Crystal record: Cd2AlIn3Se8 (R-3m)

This crystal was built from CdIn2O4 (Fd-3m) by replacing 25% of the In by Al in an ordered pattern, then replacing O by Se.

The geometry is from HSE06 (our DFT code, 420 eV cutoff) under symmetry constraints. Values from r2SCAN (our DFT code) and the machine-learned potential MACE-MPA-0+D3(BJ) follow a separate relaxation.

Computing times, on virtual CPUs of a shared AMD EPYC server
Method | k-points | One run
HSE06 (our DFT code) | 4×4×4 | 2.1 min on 6 CPUs
HSE06 (VASP) | 2×2×2 | not given
r2SCAN (our DFT code) | 4×4×4 | 1.7 min on 1 CPU
r2SCAN+rVV10 (our DFT code) | 4×4×4 | 38 s on 2 CPUs
DD-RSH-CAM (our DFT code) | 2×2×2 | 1.9 min on 1 CPU
MACE-MPA-0+D3(BJ) | n/a | under 1 s on 1 CPU
One run is the wall time to compute the 14-atom cell from scratch, at fixed geometry with those k-points, plus any analysis of its bands, orbitals and charges, which differs between methods. One run of DD-RSH-CAM (our DFT code) leaves out the run for its permittivity. Semilocal runs correct the energies, forces and stresses of HSE06 (VASP) for a coarse k-mesh, and a single run's time leaves them out.

The crystal is trigonal (R-3m). Its primitive cell in POSCAR format:
Cd2AlIn3Se8
1.0
-0.0218 5.6344 5.6344
5.6344 -0.0218 5.6344
5.6344 5.6344 -0.0218
Se Cd Al In
8 2 1 3
Direct
0.885 0.885 0.885
0.365 0.365 0.365
0.908 0.3556 0.3556
0.342 0.8944 0.8944
0.8944 0.8944 0.342
0.3556 0.3556 0.908
0.3556 0.908 0.3556
0.8944 0.342 0.8944
0.7495 0.7495 0.7495
0.5005 0.5005 0.5005
0.125 0.125 0.125
0.625 0.125 0.125
0.125 0.125 0.625
0.125 0.625 0.125

At 0 K, PBEsol in our DFT code finds no imaginary vibration at the zone centre.

Property | Method and value
Band gap (eV) | HSE06 gives 1.31, r2SCAN gives 0.97
Formation energy (eV/atom) | HSE06 gives −0.724, r2SCAN gives −0.758, MACE-MPA-0+D3(BJ) gives −0.611
Volume per atom (Å³) | HSE06 gives 25.70, r2SCAN gives 25.76, MACE-MPA-0+D3(BJ) gives 25.40
Bulk modulus (GPa) | MACE-MPA-0+D3(BJ) gives 57
Harmonic-mean electron mass (m_e) | r2SCAN gives 0.082

In HSE06 the conduction edge is mainly Se s, In s and Cd s. Local-orbital LDA in the program CP2K disagrees on the band gap, giving 0.12 eV. PBEsol+D3(BJ) in the program VASP disagrees on the band gap, giving 0.31 eV.